Monoclinic La4Pt from first principles

La4Pt was modelled from Ba4Pt (P2/m) by replacing Ba by La.

We optimised the atoms and lattice with plane-wave PBEsol in our DFT code, keeping the symmetry. For comparison we relaxed it with the hybrid HSE06 (our DFT code), the machine-learned potential PET-OMat-S and r2SCAN (our DFT code).

Computing times, on virtual CPUs of a shared Intel Xeon server
Method | k-points | One run
PBEsol (our DFT code) | 5×8×5 | 85 s on 1 CPU
r2SCAN (our DFT code) | 5×8×5 | 71 s on 1 CPU
HSE06 (our DFT code) | 4×7×4 | 1.9 min on 2 CPUs
HISS (our DFT code) | 4×7×4 | 2.6 min on 2 CPUs
PET-OMat-S | n/a | under 1 s on 1 CPU
One run is the wall time to compute the 5-atom cell from scratch, at fixed geometry with those k-points, plus any analysis of its bands, orbitals and charges, which differs between methods.

HSE06 tends to make a metal's bands too wide and its moments too large, so a GGA is often nearer to measurement. The density of states is a broadened average over interpolated bands, and can be 20% or more from the value at the Fermi level itself.

The crystal is monoclinic (P2/m). Its primitive cell in fractional coordinates:
a, b, c = 6.5, 3.983, 6.381 Å; α, β, γ = 90°, 92.97°, 90°
La 0.2591 0 0.6434
La 0.7409 0 0.3566
La 0.2791 0.5 0.1696
La 0.7209 0.5 0.8304
Pt 0 0 0

Formation energy (eV/atom): PBEsol gives −0.338, HSE06 gives −0.453, PET-OMat-S gives −0.405, r2SCAN gives −0.441
Volume per atom (Å³): PBEsol gives 32.99, HSE06 gives 36.84, PET-OMat-S gives 35.71, r2SCAN gives 35.90
Bulk modulus (GPa): PBEsol gives 28, PET-OMat-S gives 28, r2SCAN gives 26
Density of states at E_F (states/eV per atom): PBEsol gives 1.39, HSE06 gives 1.00, r2SCAN gives 1.26
Shear modulus (GPa): PBEsol gives 9, PET-OMat-S gives 11, r2SCAN gives 11
Debye temperature from elasticity (K): PBEsol gives 111, PET-OMat-S gives 128, r2SCAN gives 126
Highest phonon at Γ (cm⁻¹): PBEsol gives 131, HSE06 gives 129, PET-OMat-S gives 129, r2SCAN gives 129

It has no band gap in PBEsol, and the states at the Fermi level are mainly La d. It has none in HSE06 or HISS either. GAM in the program VASP disagrees on the density of states at E_F, giving 2.33 states/eV per atom.

At 0 K, PBEsol finds no imaginary vibration at the zone centre.